Monoclinic Pb2BiNbO6 from first principles

This crystal was modelled from Ba2BiNbO6 (C2/m) by replacing Ba by Pb.

How was it computed?
HSE06: hybrid DFT (our DFT code), gave the structure
r2SCAN: meta-GGA DFT (our DFT code), relaxed for itself
MACE-MPA-0: machine-learned potential, relaxed for itself

Computing times, on virtual CPUs of a shared AMD EPYC server
Method | k-points | One run
HSE06 (our DFT code) | 5×5×5 | 92 s on 2 CPUs
HSE06 (VASP) | 3×3×3 | not given
r2SCAN (our DFT code) | 5×5×5 | 45 s on 1 CPU
r2SCAN+rVV10 (our DFT code) | 5×5×5 | 36 s on 1 CPU
TASK (GPAW) | 5×5×5 | not given
DD-RSH-CAM (our DFT code) | 3×3×3 | 72 s on 1 CPU
MACE-MPA-0 | n/a | under 1 s on 1 CPU
One run is the wall time to compute the 10-atom cell from scratch, at fixed geometry with those k-points, plus any analysis of its bands, orbitals and charges, which differs between methods. One run of DD-RSH-CAM (our DFT code) leaves out the run for its permittivity. Semilocal runs correct the energies, forces and stresses of HSE06 (VASP) for a coarse k-mesh, and a single run's time leaves them out.

A machine-learned potential finds that this structure, once disturbed, distorts and gains at least 27 meV per atom. Spin-orbit coupling is left out of the properties listed below, though the crystal holds Bi and Pb.

Where are the atoms?
data_Pb2BiNbO6
_symmetry_space_group_name_H-M 'C2/m'
_symmetry_Int_Tables_number 12
_cell_length_a 10.05
_cell_length_b 5.872
_cell_length_c 6.141
_cell_angle_alpha 90
_cell_angle_beta 124.18
_cell_angle_gamma 90
loop_
_atom_site_label
_atom_site_fract_x
_atom_site_fract_y
_atom_site_fract_z
O1 0.2784 0 0.1927
O2 0.0627 0.2599 0.3392
Nb1 0 0.5 0.5
Pb1 0.2429 0 0.7046
Bi1 0 0 0

Nb has 6 O at 1.95 to 2.02 Å; Bi has 6 O at 2.35 to 2.36 Å; Pb has 4 O at 2.47 to 2.54 Å.

What does the calculation predict?
Band gap (eV): HSE06 gives 2.73, r2SCAN gives 2.09
Formation energy (eV/atom): HSE06 gives −1.617, r2SCAN gives −1.815, MACE-MPA-0 gives −1.790
Volume per atom (Å³): HSE06 gives 14.99, r2SCAN gives 15.04, MACE-MPA-0 gives 15.56
Bulk modulus (GPa): MACE-MPA-0 gives 116
Harmonic-mean hole mass (m_e): r2SCAN gives 0.49

In HSE06 the gap is indirect.

What is known of its stability?
At 0 K, PBEsol in our DFT code finds it unstable, with imaginary vibration at the zone centre (down to 69i cm⁻¹).